Relaxed structures: InVO4

In InVO4, every In atom was replaced by Al, Sc or Y. Each began in the structure of InVO4, and the atoms and the lattice relaxed within its symmetry.

YVO4 (P2/c), relaxed in HSE06 (VASP):
{"group": "P2/c", "cell": {"a": 4.718, "b": 5.443, "c": 5.441, "beta": 90.0}, "sites": [["O", "4g", 0.2622, 0.4193, 0.0805], ["O", "4g", 0.2622, 0.0805, 0.4195], ["V", "2f", 0.5, 0.2498, 0.25], ["Y", "2e", 0, 0.25, 0.75]]}

YVO4 (started in P2/c), relaxed in PBEsol (VASP) (doubtful: it relaxed to a cell whose proportions differ from the given one's by over 8%):
{"group": "P4/nbm", "origin": 2, "cell": {"a": 5.403, "c": 4.725}, "sites": [["O", "8m", 0.0779, 0.5779, 0.2606], ["V", "2d", 0.25, 0.75, 0.5], ["Y", "2a", 0.25, 0.25, 0]]}

YVO4 (P2/c), relaxed in r2SCAN (VASP):
{"group": "P2/c", "cell": {"a": 4.744, "b": 5.44, "c": 5.442, "beta": 90.02}, "sites": [["O", "4g", 0.2615, 0.0788, 0.9211], ["O", "4g", 0.2616, 0.421, 0.5791], ["V", "2f", 0.5, 0.2498, 0.75], ["Y", "2e", 0, 0.25, 0.25]]}

YVO4 (P2/c), held on the lattice of InVO4, relaxed in HSE06 (VASP):
{"group": "P2/c", "cell": {"a": 4.73, "b": 5.634, "c": 4.93, "beta": 92.12}, "sites": [["O", "4g", 0.2611, 0.4273, 0.4527], ["O", "4g", 0.2685, 0.096, 0.0876], ["V", "2f", 0.5, 0.2812, 0.25], ["Y", "2e", 0, 0.2475, 0.75]]}

YVO4 (P2/c), held on the lattice of InVO4, relaxed in r2SCAN (VASP):
{"group": "P2/c", "cell": {"a": 4.745, "b": 5.636, "c": 4.953, "beta": 92.21}, "sites": [["O", "4g", 0.2606, 0.4311, 0.4577], ["O", "4g", 0.2671, 0.0956, 0.091], ["V", "2f", 0.5, 0.2863, 0.25], ["Y", "2e", 0, 0.2447, 0.75]]}
